Relaxed structures: La2NSeF

In La2NSeF, every Se atom was replaced by S or Te. Each began in the structure of La2NSeF, and the atoms and the lattice relaxed within its symmetry.

La2NSeF (C2/m), relaxed in r2SCAN (VASP):
{"group": "C2/m", "cell": {"a": 13.538, "b": 4.069, "c": 9.851, "beta": 125.68}, "sites": [["F", "4i", 0.1541, 0, 0.9294], ["La", "4i", 0.0626, 0, 0.3287], ["La", "4i", 0.1585, 0.5, 0.0814], ["N", "4i", 0.039, 0.5, 0.1822], ["Se", "4i", 0.1835, 0.5, 0.6356]]}

La2NSeF (C2/m), relaxed in PBEsol (VASP):
{"group": "C2/m", "cell": {"a": 13.428, "b": 4.036, "c": 9.761, "beta": 126.01}, "sites": [["F", "4i", 0.1533, 0, 0.9283], ["La", "4i", 0.0641, 0, 0.3298], ["La", "4i", 0.1591, 0.5, 0.0818], ["N", "4i", 0.0398, 0.5, 0.1829], ["Se", "4i", 0.1844, 0.5, 0.6346]]}

La2NSF (C2/m), relaxed in PBEsol (VASP):
{"group": "C2/m", "cell": {"a": 13.649, "b": 4.003, "c": 9.725, "beta": 128.17}, "sites": [["F", "4i", 0.1517, 0, 0.9217], ["La", "4i", 0.0748, 0, 0.3382], ["La", "4i", 0.1609, 0.5, 0.0855], ["N", "4i", 0.0433, 0.5, 0.1854], ["S", "4i", 0.1959, 0.5, 0.6358]]}

La2NTeF (C2/m), relaxed in PBEsol (VASP):
{"group": "C2/m", "cell": {"a": 13.288, "b": 4.09, "c": 9.853, "beta": 122.15}, "sites": [["F", "4i", 0.1559, 0, 0.9377], ["La", "4i", 0.0439, 0, 0.3141], ["La", "4i", 0.1541, 0.5, 0.0746], ["N", "4i", 0.0326, 0.5, 0.1762], ["Te", "4i", 0.1731, 0.5, 0.6341]]}

La2NTeF (C2/m), held on the lattice of La2NSeF, relaxed in r2SCAN (VASP):
{"group": "C2/m", "cell": {"a": 13.54, "b": 4.069, "c": 9.851, "beta": 125.7}, "sites": [["F", "4i", 0.1553, 0, 0.9313], ["La", "4i", 0.0549, 0, 0.3205], ["La", "4i", 0.1549, 0.5, 0.0734], ["N", "4i", 0.0398, 0.5, 0.1811], ["Te", "4i", 0.1704, 0.5, 0.6359]]}

La2NTeF (C2/m), held on the lattice of La2NSeF, relaxed in PBEsol (VASP):
{"group": "C2/m", "cell": {"a": 13.427, "b": 4.037, "c": 9.761, "beta": 126.0}, "sites": [["F", "4i", 0.1544, 0, 0.9304], ["La", "4i", 0.0563, 0, 0.3218], ["La", "4i", 0.1555, 0.5, 0.0737], ["N", "4i", 0.0412, 0.5, 0.1824], ["Te", "4i", 0.169, 0.5, 0.6356]]}
